Relaxed structures: La4AgGa

In La4AgGa, one La atom in 16 was replaced by Ca, Ba or Hf. All runs used one cell of 24 atoms, in which the atoms and the lattice relaxed.

La4AgGa (P4/mcc), relaxed in r2SCAN (our DFT code):
{"group": "P4/mcc", "cell": {"a": 8.011, "c": 5.599}, "sites": [["Ag", "2a", 0, 0, 0.25], ["Ga", "2c", 0.5, 0.5, 0.25], ["La", "8m", 0.1639, 0.3479, 0]]}

La4AgGa (P4/mcc), relaxed in PBEsol (our DFT code):
{"group": "P4/mcc", "cell": {"a": 7.833, "c": 5.511}, "sites": [["Ag", "2a", 0, 0, 0.25], ["Ga", "2c", 0.5, 0.5, 0.25], ["La", "8m", 0.1615, 0.3473, 0]]}

La4AgGa (P4/mcc), relaxed in r2SCAN+SOC (our DFT code):
{"group": "P4/mcc", "cell": {"a": 8.009, "c": 5.599}, "sites": [["Ag", "2a", 0, 0, 0.25], ["Ga", "2c", 0.5, 0.5, 0.25], ["La", "8m", 0.1639, 0.3478, 0]]}

La4AgGa (P4/mcc), relaxed in HSE06 (our DFT code):
{"group": "P4/mcc", "cell": {"a": 8.047, "c": 5.688}, "sites": [["Ag", "2a", 0, 0, 0.25], ["Ga", "2c", 0.5, 0.5, 0.25], ["La", "8m", 0.1663, 0.3478, 0]]}

La4AgGa (P4/mcc), relaxed in optB88-vdW (CP2K):
{"group": "P4/mcc", "cell": {"a": 7.951, "c": 5.842}, "sites": [["Ag", "2a", 0, 0, 0.25], ["Ga", "2c", 0.5, 0.5, 0.25], ["La", "8m", 0.1639, 0.346, 0]]}

Ca substituting for La in La4AgGa (P4/mcc), 1 in 16, relaxed in r2SCAN (our DFT code):
24
Lattice="7.8994 -0.027 5.9012 -0.0274 7.8204 5.9012 -7.8994 0.027 5.9012" pbc="T T T"
Ag 0.075 0.08 1.433
La 2.746 1.164 3.295
Ag 0.023 0.006 4.457
La 5.221 1.147 5.901
La -2.807 1.578 5.901
La 1.113 2.749 5.901
La -1.611 5.15 5.901
Ga 3.949 3.886 7.24
Ag 0.023 0.006 7.346
Ga -4.052 3.865 7.767
La 2.746 1.164 8.507
La 1.252 5.201 8.53
La 6.607 2.637 8.725
La -1.293 2.664 8.978
La -2.668 6.561 8.991
La -6.647 5.228 9.174
Ga 3.848 3.838 9.937
Ag 0.075 0.08 10.369
Ga -3.951 3.913 10.464
Ca 1.473 2.636 11.802
La -1.33 5.27 11.802
La 2.7 6.109 11.802
La -5.098 6.711 11.802
La -2.668 6.561 14.614

Ca substituting for La in La4AgGa (P4/mcc), 1 in 16, relaxed in PBEsol (our DFT code):
24
Lattice="7.7834 -0.0337 5.697 -0.034 7.6952 5.697 -7.7834 0.0337 5.697" pbc="T T T"
Ag 0.068 0.072 1.399
La 2.718 1.129 3.148
Ag 0.015 0.004 4.285
La 5.134 1.124 5.697
La -2.749 1.452 5.697
La 1.094 2.717 5.697
La -1.512 5.053 5.697
Ga 3.883 3.826 7.011
Ag 0.015 0.004 7.109
Ga -3.984 3.81 7.414
La 2.718 1.129 8.246
La 1.207 5.096 8.281
La 6.506 2.604 8.47
La -1.277 2.638 8.621
La -2.67 6.481 8.623
La -6.577 5.13 8.81
Ga 3.799 3.776 9.677
Ag 0.068 0.072 9.995
Ga -3.9 3.859 10.08
Ca 1.409 2.605 11.394
La -1.292 5.157 11.394
La 2.658 6.109 11.394
La -5.001 6.622 11.394
La -2.67 6.481 14.165

Ca substituting for La in La4AgGa (P4/mcc), 1 in 16, relaxed in r2SCAN+SOC (our DFT code):
24
Lattice="7.8962 -0.0269 5.9019 -0.0274 7.8166 5.9019 -7.8962 0.0269 5.9019" pbc="T T T"
Ag 0.074 0.08 1.431
La 2.742 1.162 3.296
Ag 0.023 0.006 4.457
La 5.214 1.144 5.902
La -2.806 1.58 5.902
La 1.111 2.745 5.902
La -1.612 5.147 5.902
Ga 3.948 3.883 7.24
Ag 0.023 0.006 7.347
Ga -4.05 3.864 7.773
La 2.742 1.162 8.508
La 1.253 5.201 8.526
La 6.605 2.633 8.723
La -1.292 2.66 8.983
La -2.665 6.559 8.992
La -6.643 5.228 9.18
Ga 3.846 3.837 9.933
Ag 0.074 0.08 10.373
Ga -3.948 3.91 10.466
Ca 1.474 2.637 11.804
La -1.329 5.27 11.804
La 2.699 6.102 11.804
La -5.091 6.71 11.804
La -2.665 6.559 14.616

Ca substituting for La in La4AgGa (P4/mcc), 1 in 16, relaxed in HSE06 (our DFT code):
24
Lattice="7.923 -0.0298 5.997 -0.0301 7.8546 5.997 -7.923 0.0298 5.997" pbc="T T T"
Ag 0.077 0.068 1.465
La 2.756 1.197 3.336
Ag 0.024 0.002 4.535
La 5.255 1.183 5.997
La -2.842 1.603 5.997
La 1.117 2.764 5.997
La -1.594 5.189 5.997
Ga 3.957 3.9 7.369
Ag 0.024 0.002 7.459
Ga -4.056 3.884 7.867
La 2.756 1.197 8.658
La 1.288 5.214 8.677
La 6.603 2.64 8.878
La -1.32 2.669 9.113
La -2.676 6.573 9.132
La -6.635 5.244 9.314
Ga 3.867 3.854 10.124
Ag 0.077 0.068 10.529
Ga -3.966 3.93 10.622
Ca 1.439 2.653 11.994
La -1.374 5.295 11.994
La 2.733 6.127 11.994
La -5.135 6.713 11.994
La -2.676 6.573 14.856

Ba substituting for La in La4AgGa (P4/mcc), 1 in 16, relaxed in r2SCAN (our DFT code):
24
Lattice="8.0066 0.0054 5.8878 0.006 7.8398 5.8878 -8.0066 -0.0054 5.8878" pbc="T T T"
La 2.757 1.2 3.317
La 5.267 1.171 5.888
La -2.774 1.628 5.888
La 1.183 2.723 5.888
La -1.64 5.131 5.888
Ga 4.011 3.929 7.198
Ag -0.04 7.792 7.349
Ga -3.972 3.936 7.835
La 2.757 1.2 8.458
La 1.307 5.221 8.521
La 6.712 2.65 8.636
La -1.294 2.645 9.028
La -6.699 5.216 9.142
La -2.713 6.646 9.099
Ga 4.035 3.941 9.829
Ag 0.028 7.833 10.347
Ga -3.995 3.923 10.465
Ba 1.567 2.626 11.776
La -1.281 5.229 11.776
La 2.818 6.176 11.776
La -5.226 6.671 11.776
Ag 0.028 7.833 13.204
La -2.713 6.646 14.452
Ag -0.04 7.792 16.202

Ba substituting for La in La4AgGa (P4/mcc), 1 in 16, relaxed in PBEsol (our DFT code):
24
Lattice="7.8548 -0.0015 5.7021 -0.0008 7.7196 5.7021 -7.8548 0.0015 5.7021" pbc="T T T"
La 2.712 1.169 3.16
La 5.14 1.129 5.702
La -2.729 1.512 5.702
La 1.135 2.706 5.702
La -1.541 5.054 5.702
Ga 3.931 3.862 6.988
Ag -0.029 7.678 7.123
Ga -3.893 3.87 7.51
La 2.712 1.169 8.244
La 1.258 5.111 8.296
La 6.597 2.626 8.394
La -1.257 2.627 8.712
La -6.597 5.113 8.81
La -2.685 6.547 8.753
Ga 3.962 3.868 9.596
Ag 0.011 7.719 10.005
Ga -3.924 3.864 10.118
Ba 1.472 2.62 11.404
La -1.232 5.123 11.404
La 2.748 6.164 11.404
La -5.1 6.602 11.404
Ag 0.011 7.719 12.803
La -2.685 6.547 14.055
Ag -0.029 7.678 15.685

Ba substituting for La in La4AgGa (P4/mcc), 1 in 16, relaxed in r2SCAN+SOC (our DFT code):
24
Lattice="8.0021 0.0045 5.8897 0.0051 7.8361 5.8897 -8.0021 -0.0045 5.8897" pbc="T T T"
La 2.752 1.199 3.317
La 5.267 1.17 5.89
La -2.772 1.629 5.89
La 1.18 2.721 5.89
La -1.641 5.13 5.89
Ga 4.008 3.926 7.2
Ag -0.039 7.788 7.351
Ga -3.971 3.936 7.839
La 2.752 1.199 8.463
La 1.304 5.219 8.523
La 6.707 2.645 8.64
La -1.295 2.64 9.029
La -6.698 5.215 9.146
La -2.709 6.644 9.103
Ga 4.031 3.94 9.83
Ag 0.028 7.827 10.351
Ga -3.994 3.921 10.469
Ba 1.566 2.627 11.779
La -1.28 5.227 11.779
La 2.818 6.173 11.779
La -5.221 6.67 11.779
Ag 0.028 7.827 13.207
La -2.709 6.644 14.456
Ag -0.039 7.788 16.208

Ba substituting for La in La4AgGa (P4/mcc), 1 in 16, relaxed in HSE06 (our DFT code):
24
Lattice="8.0281 0.0069 5.9783 0.0073 7.8735 5.9783 -8.0281 -0.0069 5.9783" pbc="T T T"
La 2.778 1.225 3.37
La 5.301 1.211 5.978
La -2.822 1.592 5.978
La 1.192 2.736 5.978
La -1.629 5.155 5.978
Ga 4.023 3.942 7.325
Ag -0.029 7.841 7.465
Ga -3.989 3.939 7.92
La 2.778 1.225 8.587
La 1.342 5.249 8.641
La 6.709 2.67 8.801
La -1.319 2.663 9.134
La -2.707 6.631 9.207
La -6.686 5.242 9.294
Ga 4.039 3.946 10.015
Ag 0.033 7.864 10.506
Ga -4.006 3.935 10.61
Ba 1.54 2.672 11.957
La -1.343 5.285 11.957
La 2.846 6.196 11.957
La -5.243 6.672 11.957
Ag 0.033 7.864 13.407
La -2.707 6.631 14.706
Ag -0.029 7.841 16.448

Hf substituting for La in La4AgGa (P4/mcc), 1 in 16, relaxed in r2SCAN (our DFT code):
24
Lattice="7.8101 0.0565 5.5959 0.0568 8.034 5.5959 -7.8101 -0.0565 5.5959" pbc="T T T"
Ag 0.02 0.048 1.364
Ag -0.037 0.002 4.182
La -2.68 1.316 5.596
La 5.129 1.361 5.596
La 1.267 2.859 5.596
La -1.199 5.114 5.596
Ag -0.037 0.002 7.01
Ga -3.937 3.951 6.951
Ga 3.937 4.066 7.01
La 6.656 2.854 8.248
La -5.181 1.358 8.328
La -2.637 6.638 8.299
La 2.629 1.415 8.46
La -1.154 2.798 8.54
La 1.248 5.196 8.502
La 5.173 6.694 8.488
Ag 0.02 0.048 9.827
Ga -3.873 4.01 9.778
Ga 3.873 4.007 9.837
Hf 1.507 2.887 11.192
La -1.176 5.162 11.192
La -5.104 6.709 11.192
La 2.684 6.704 11.192
La 1.248 5.196 13.881

Hf substituting for La in La4AgGa (P4/mcc), 1 in 16, relaxed in PBEsol (our DFT code):
24
Lattice="7.6857 0.06 5.5013 0.061 7.8214 5.5013 -7.6857 -0.06 5.5013" pbc="T T T"
Ag 0.028 0.065 1.348
Ag -0.028 0.002 4.114
La -2.655 1.231 5.501
La 5.037 1.295 5.501
La 1.251 2.766 5.501
La -1.187 5.029 5.501
Ga -3.872 3.846 6.835
Ag -0.028 0.002 6.888
Ga 3.874 3.955 6.89
La -5.066 1.286 8.193
La 6.552 2.779 8.155
La -2.608 6.487 8.184
La 2.62 1.346 8.311
La -1.134 2.719 8.349
La 1.218 5.071 8.339
La 5.078 6.547 8.319
Ga -3.812 3.895 9.614
Ag 0.028 0.065 9.655
Ga 3.813 3.906 9.669
Hf 1.441 2.76 11.003
La -1.143 5.025 11.003
La -4.997 6.553 11.003
La 2.667 6.571 11.003
La 1.218 5.071 13.666

Hf substituting for La in La4AgGa (P4/mcc), 1 in 16, relaxed in r2SCAN+SOC (our DFT code):
24
Lattice="7.7975 0.0689 5.6024 0.0694 8.045 5.6024 -7.7975 -0.0689 5.6024" pbc="T T T"
Ag 0.021 0.045 1.368
Ag -0.037 0.001 4.185
La -2.668 1.313 5.602
La 5.133 1.373 5.602
La 1.267 2.866 5.602
La -1.185 5.112 5.602
Ag -0.037 0.001 7.019
Ga -3.924 3.948 6.956
Ga 3.936 4.081 7.014
La -5.172 1.365 8.344
La 6.654 2.87 8.253
La -2.62 6.63 8.299
La 2.626 1.434 8.463
La 1.249 5.201 8.514
La 5.178 6.699 8.509
La -1.144 2.801 8.554
Ag 0.021 0.045 9.837
Ga -3.861 4.012 9.793
Ga 3.873 4.017 9.851
Hf 1.511 2.893 11.205
La -1.172 5.175 11.205
La -5.093 6.717 11.205
La 2.685 6.719 11.205
La 1.249 5.201 13.896

Hf substituting for La in La4AgGa (P4/mcc), 1 in 16, relaxed in HSE06 (our DFT code):
24
Lattice="7.8192 0.0353 5.6856 0.0345 8.107 5.6856 -7.8192 -0.0353 5.6856" pbc="T T T"
Ag 0 0.043 1.385
Ag -0.038 0 4.245
La -2.673 1.392 5.686
La 5.135 1.381 5.686
La 1.265 2.86 5.686
La -1.199 5.161 5.686
Ag -0.038 0 7.126
Ga -3.937 4.005 7.062
Ga 3.931 4.087 7.117
La -5.216 1.415 8.441
La 6.649 2.885 8.366
La -2.64 6.673 8.442
La 2.603 1.451 8.616
La 1.258 5.22 8.65
La 5.18 6.708 8.614
La -1.17 2.849 8.691
Ga -3.888 4.052 9.939
Ag 0 0.043 9.986
Ga 3.882 4.04 9.994
Hf 1.513 2.964 11.371
La -1.192 5.205 11.371
La -5.167 6.738 11.371
La 2.649 6.713 11.371
La 1.258 5.22 14.093

Hf substituting for La in La4AgGa (P4/mcc), 1 in 16, relaxed in optB88-vdW (CP2K):
24
Lattice="7.8188 0.0431 5.812 0.0437 7.9429 5.812 -7.8188 -0.0431 5.812" pbc="T T T"
Ag 0.009 0.066 1.412
Ag -0.019 -0.001 4.339
La -2.689 1.277 5.812
La 5.122 1.323 5.812
La 1.309 2.762 5.812
La -1.244 5.156 5.812
Ga -3.947 3.917 7.193
Ag -0.019 -0.001 7.285
Ga 3.933 3.992 7.302
La -5.176 1.328 8.591
La 6.628 2.802 8.656
La -2.662 6.581 8.689
La 5.156 6.624 8.747
La 2.643 1.371 8.845
La -1.191 2.759 8.78
La 1.264 5.161 8.799
Ga -3.886 3.949 10.134
Ag 0.009 0.066 10.212
Ga 3.872 3.96 10.243
Hf 1.473 2.871 11.624
La -1.164 5.085 11.624
La -5.114 6.612 11.624
La 2.686 6.65 11.624
La 1.264 5.161 14.449
